Relaxed structures: B3Sb2As

The amount of C in B3Sb2As was varied, by putting it in place of one Sb atom (site 1 of 2) in cells of 24 and 12 atoms. In each cell the atoms and the lattice relaxed.

B3Sb2As (P3m1), relaxed in PBEsol (VASP):
{"group": "P3m1", "cell": {"a": 3.601, "c": 8.824}, "sites": [["As", "1b", "1/3", "2/3", 0.9135], ["B", "1a", 0, 0, 0.9869], ["B", "1b", "1/3", "2/3", 0.6802], ["B", "1c", "2/3", "1/3", 0.3344], ["Sb", "1a", 0, 0, 0.2449], ["Sb", "1c", "2/3", "1/3", 0.5902]]}

B3Sb2As (P3m1), relaxed in HSE06 (VASP):
{"group": "P3m1", "cell": {"a": 3.597, "c": 8.815}, "sites": [["As", "1b", "1/3", "2/3", 0.9133], ["B", "1a", 0, 0, 0.9871], ["B", "1b", "1/3", "2/3", 0.6799], ["B", "1c", "2/3", "1/3", 0.3344], ["Sb", "1a", 0, 0, 0.2452], ["Sb", "1c", "2/3", "1/3", 0.5902]]}

C substituting for Sb (site 1 of 2) in B3Sb2As (P3m1), 12.5% C, relaxed in r2SCAN (VASP):
{"group": "P3m1", "cell": {"a": 7.055, "c": 8.634}, "sites": [["As", "1c", "2/3", "1/3", 0.9039], ["As", "3d", 0.163, 0.326, 0.9261], ["B", "1a", 0, 0, 0.0422], ["B", "1b", "1/3", "2/3", 0.3402], ["B", "1c", "2/3", "1/3", 0.6605], ["B", "3d", 0.0019, 0.501, 0.986], ["B", "3d", 0.1628, 0.3255, 0.6904], ["B", "3d", 0.2647, 0.1324, 0.3136], ["C", "1a", 0, 0, 0.2399], ["Sb", "1b", "1/3", "2/3", 0.6003], ["Sb", "3d", 0.3218, 0.1609, 0.5771], ["Sb", "3d", 0.5009, 0.0018, 0.2444]]}

C substituting for Sb (site 1 of 2) in B3Sb2As (P3m1), 12.5% C, relaxed in PBEsol (VASP):
{"group": "P3m1", "cell": {"a": 7.023, "c": 8.602}, "sites": [["As", "1c", "2/3", "1/3", 0.9036], ["As", "3d", 0.1624, 0.3249, 0.9271], ["B", "1a", 0, 0, 0.0427], ["B", "1b", "1/3", "2/3", 0.3408], ["B", "1c", "2/3", "1/3", 0.6595], ["B", "3d", 0.0013, 0.5006, 0.9858], ["B", "3d", 0.1625, 0.325, 0.6909], ["B", "3d", 0.2629, 0.1314, 0.3129], ["C", "1a", 0, 0, 0.2396], ["Sb", "1b", "1/3", "2/3", 0.6011], ["Sb", "3d", 0.3215, 0.1608, 0.576], ["Sb", "3d", 0.5014, 0.0027, 0.2448]]}

C substituting for Sb (site 1 of 2) in B3Sb2As (P3m1), 25% C, relaxed in r2SCAN (VASP):
12
Lattice="1.8698 -3.0262 0.041 -3.5556 0.1062 -0.041 -0.201 0.116 -17.0968" pbc="T T T"
As -1.763 -0.932 -16.649
B -1.787 -0.918 -14.615
Sb -0.034 -1.93 -13.725
B -0.055 -1.918 -11.474
Sb 1.695 -2.928 -10.595
B 1.662 -2.909 -8.311
As -1.979 -0.807 -7.69
B -1.991 -0.8 -5.648
Sb -0.244 -1.809 -4.733
B -0.356 -1.744 -2.464
C -3.196 -0.104 -1.896
B -3.399 0.013 -0.36

C substituting for Sb (site 1 of 2) in B3Sb2As (P3m1), 25% C, relaxed in PBEsol (VASP):
12
Lattice="1.8635 -3.0097 0.0388 -3.5382 0.1089 -0.0388 -0.1901 0.1098 -17.0721" pbc="T T T"
As -1.753 -0.924 -16.633
B -1.769 -0.915 -14.602
Sb -0.029 -1.92 -13.701
B -0.046 -1.91 -11.462
Sb 1.693 -2.914 -10.573
B 1.664 -2.897 -8.301
As -1.967 -0.801 -7.679
B -1.976 -0.796 -5.642
Sb -0.24 -1.798 -4.715
B -0.347 -1.737 -2.449
C -3.175 -0.104 -1.901
B -3.374 0.011 -0.362
